Relaxed structures: Ta2Ru

Films of Ta2Ru were cut with (110) or (101) faces. Each has the bulk's composition, and bare surfaces. Indices refer to the conventional cell of the ordered crystal (P4/mmm). On the cubic axes of the simpler crystal in which Ru and Ta aren't told apart, (110) is of the type {110} and (101) is of the type {310}. The in-plane lattice was held at the bulk's, and all atoms relaxed.

Ta2Ru (P4/mmm), relaxed in r2SCAN:
{"group": "P4/mmm", "cell": {"a": 3.193, "c": 9.684}, "sites": [["Ru", "2h", 0.5, 0.5, 0.1578], ["Ta", "1a", 0, 0, 0], ["Ta", "1d", 0.5, 0.5, 0.5], ["Ta", "2g", 0, 0, 0.3294]]}

Ta2Ru (P4/mmm), relaxed in PBEsol:
{"group": "P4/mmm", "cell": {"a": 3.179, "c": 9.61}, "sites": [["Ru", "2h", 0.5, 0.5, 0.1584], ["Ta", "1a", 0, 0, 0], ["Ta", "1d", 0.5, 0.5, 0.5], ["Ta", "2g", 0, 0, 0.329]]}

Ta2Ru (P4/mmm), relaxed in r2SCAN+SOC:
{"group": "P4/mmm", "cell": {"a": 3.19, "c": 9.696}, "sites": [["Ru", "2h", 0.5, 0.5, 0.158], ["Ta", "1a", 0, 0, 0], ["Ta", "1d", 0.5, 0.5, 0.5], ["Ta", "2g", 0, 0, 0.3286]]}

The (110) surface of Ta2Ru (P4/mmm), 9.0 Å film, relaxed in r2SCAN:
24
Lattice="9.684 0 0 0 4.5163 0 0 0 19.7447" pbc="T T F"
Ta 4.842 0 6.42
Ta 0 2.258 6.487
Ta 3.117 2.258 6.521
Ta 6.567 2.258 6.521
Ru 1.554 0 6.705
Ru 8.13 0 6.705
Ta 0 0 8.729
Ta 3.173 0 8.718
Ta 6.511 0 8.718
Ta 4.842 2.258 8.716
Ru 1.541 2.258 8.762
Ru 8.143 2.258 8.762
Ru 1.541 0 10.983
Ta 4.842 0 11.029
Ru 8.143 0 10.983
Ta 0 2.258 11.016
Ta 3.173 2.258 11.027
Ta 6.511 2.258 11.027
Ru 1.554 2.258 13.04
Ru 8.13 2.258 13.04
Ta 3.117 0 13.223
Ta 6.567 0 13.223
Ta 0 0 13.258
Ta 4.842 2.258 13.324

The (110) surface of Ta2Ru (P4/mmm), 9.0 Å film, relaxed in PBEsol:
24
Lattice="9.61 0 0 0 4.496 0 0 0 19.7447" pbc="T T F"
Ta 4.805 0 6.444
Ta 0 2.248 6.505
Ta 3.09 2.248 6.542
Ta 6.521 2.248 6.542
Ru 1.545 0 6.713
Ru 8.065 0 6.713
Ta 0 0 8.737
Ta 3.157 0 8.727
Ta 6.454 0 8.727
Ta 4.805 2.248 8.724
Ru 1.533 2.248 8.767
Ru 8.077 2.248 8.767
Ru 1.533 0 10.977
Ta 4.805 0 11.021
Ru 8.077 0 10.977
Ta 0 2.248 11.007
Ta 3.157 2.248 11.018
Ta 6.454 2.248 11.018
Ru 1.545 2.248 13.032
Ru 8.065 2.248 13.032
Ta 0 0 13.239
Ta 3.09 0 13.203
Ta 6.521 0 13.203
Ta 4.805 2.248 13.301

The (110) surface of Ta2Ru (P4/mmm), 9.0 Å film, relaxed in r2SCAN+SOC:
24
Lattice="9.696 0 0 0 4.5119 0 0 0 19.7447" pbc="T T F"
Ta 4.848 0 6.433
Ta 0 2.256 6.485
Ta 3.114 2.256 6.522
Ta 6.582 2.256 6.522
Ru 1.556 0 6.706
Ru 8.14 0 6.706
Ta 0 0 8.729
Ta 3.174 0 8.72
Ta 6.521 0 8.72
Ta 4.848 2.256 8.715
Ru 1.542 2.256 8.761
Ru 8.154 2.256 8.761
Ru 1.542 0 10.983
Ta 4.848 0 11.03
Ru 8.154 0 10.983
Ta 0 2.256 11.015
Ta 3.174 2.256 11.024
Ta 6.521 2.256 11.024
Ru 1.556 2.256 13.039
Ru 8.14 2.256 13.039
Ta 3.114 0 13.223
Ta 6.582 0 13.223
Ta 0 0 13.26
Ta 4.848 2.256 13.312

The (101) surface of Ta2Ru (P4/mmm), 12.1 Å film, relaxed in r2SCAN:
24
Lattice="10.1969 0 0 0 3.1935 0 0 0 24.1178" pbc="T T F"
Ta 6.301 0 6.658
Ru 0.742 1.597 6.834
Ta 4.166 1.597 7.385
Ta 9.103 0 7.464
Ta 2.028 0 8.455
Ru 7.166 1.597 8.643
Ta 5.16 0 9.54
Ru 10.111 1.597 9.573
Ta 8.202 0 10.548
Ta 3.091 1.597 10.514
Ta 1.016 0 11.53
Ru 6.209 1.597 11.587
Ru 9.154 1.597 12.531
Ta 4.15 0 12.588
Ta 7.16 0 13.569
Ta 2.074 1.597 13.603
Ru 5.252 1.597 14.545
Ta 0.006 0 14.578
Ru 8.197 1.597 15.474
Ta 3.138 0 15.663
Ta 6.26 0 16.654
Ta 1 1.597 16.732
Ru 4.424 1.597 17.284
Ta 9.061 0 17.46

The (101) surface of Ta2Ru (P4/mmm), 12.1 Å film, relaxed in PBEsol:
24
Lattice="10.1223 0 0 0 3.1792 0 0 0 24.1178" pbc="T T F"
Ta 6.229 0 6.703
Ru 0.751 1.59 6.87
Ta 4.118 1.59 7.415
Ta 9.038 0 7.497
Ta 2.017 0 8.49
Ru 7.113 1.59 8.654
Ta 5.125 0 9.559
Ru 10.045 1.59 9.583
Ta 3.07 1.59 10.527
Ta 8.14 0 10.558
Ta 1.008 0 11.534
Ru 6.159 1.59 11.59
Ru 9.091 1.59 12.528
Ta 4.12 0 12.583
Ta 7.11 0 13.56
Ta 2.057 1.59 13.591
Ru 5.205 1.59 14.535
Ta 0.003 0 14.559
Ru 8.137 1.59 15.464
Ta 3.111 0 15.628
Ta 6.212 0 16.62
Ta 1.01 1.59 16.703
Ru 4.377 1.59 17.248
Ta 9.021 0 17.414

The (101) surface of Ta2Ru (P4/mmm), 12.1 Å film, relaxed in r2SCAN+SOC:
24
Lattice="10.2073 0 0 0 3.1904 0 0 0 24.1178" pbc="T T F"
Ta 6.319 0 6.665
Ru 0.745 1.595 6.829
Ta 4.165 1.595 7.395
Ta 9.116 0 7.47
Ta 2.021 0 8.458
Ru 7.173 1.595 8.642
Ta 5.166 0 9.541
Ru 10.122 1.595 9.573
Ta 8.206 0 10.55
Ta 3.092 1.595 10.517
Ta 1.012 0 11.53
Ru 6.215 1.595 11.588
Ru 9.164 1.595 12.53
Ta 4.159 0 12.588
Ta 7.172 0 13.568
Ta 2.079 1.595 13.6
Ru 5.257 1.595 14.544
Ta 0.005 0 14.577
Ru 8.205 1.595 15.476
Ta 3.15 0 15.66
Ta 6.262 0 16.648
Ta 1.006 1.595 16.722
Ru 4.426 1.595 17.288
Ta 9.059 0 17.453
